Computed properties of Mg3SeTe2 (Imm2)

The starting structure is that of MgTe (F-43m), with 1/3 of the Te replaced by Se in one ordered arrangement.

VASP relaxed the cell in PBEsol, with PBE PAW potentials (Mg, Se, Te), a 370 eV cutoff, Gaussian smearing of 0.02 eV. That geometry also served for the hybrid HSE06+D3(BJ) (VASP) and GLLB-SC (GPAW). A copy was also relaxed with the machine-learned potential PET-MAD-S 1.6.

Spin-orbit coupling is left out of the properties listed below, though the crystal holds Te.

{"space_group": "Imm2 (No. 44)", "abc_angstrom": [4.441, 13.32, 6.245], "angles": [90, 90, 90], "sites": [["Mg", "2a", 0, 0, 0.0259], ["Mg", "4d", 0, 0.343, 0.9869], ["Se", "2b", 0.5, 0, 0.2457], ["Te", "4d", 0, 0.1649, 0.7523]]}

Band gap (eV): PBEsol gives 2.05, HSE06+D3(BJ) gives 3.00, GLLB-SC gives 4.16
Formation energy (eV/atom): PBEsol gives −0.943, PET-MAD-S 1.6 gives −1.201
Volume per atom (Å³): PBEsol gives 30.78, PET-MAD-S 1.6 gives 31.08
Mean static permittivity: PBEsol gives 7.8
Bulk modulus (GPa): PBEsol gives 40, PET-MAD-S 1.6 gives 39
Harmonic-mean electron mass (m_e): PBEsol gives 0.175, GLLB-SC gives 0.223
Mean electronic permittivity: PBEsol gives 5.39
Shear modulus (GPa): PBEsol gives 13, PET-MAD-S 1.6 gives 15

In PBEsol the gap is indirect; the valence edge is mainly Te p.

At 0 K, PBEsol finds no imaginary vibration at the zone centre.

Computing times, on virtual CPUs of a shared server
Method | k-points | One run
PBEsol (VASP) | 5×5×5 | not given
GLLB-SC (GPAW) | 5×5×5 | 2.5 min on 2 CPUs
HSE06+D3(BJ) (VASP) | 3×3×3 | not given
PET-MAD-S 1.6 | n/a | under 1 s on 1 CPU
One run is the wall time to compute the 6-atom cell from scratch, at fixed geometry with those k-points, plus any analysis of its bands, orbitals and charges, which differs between methods.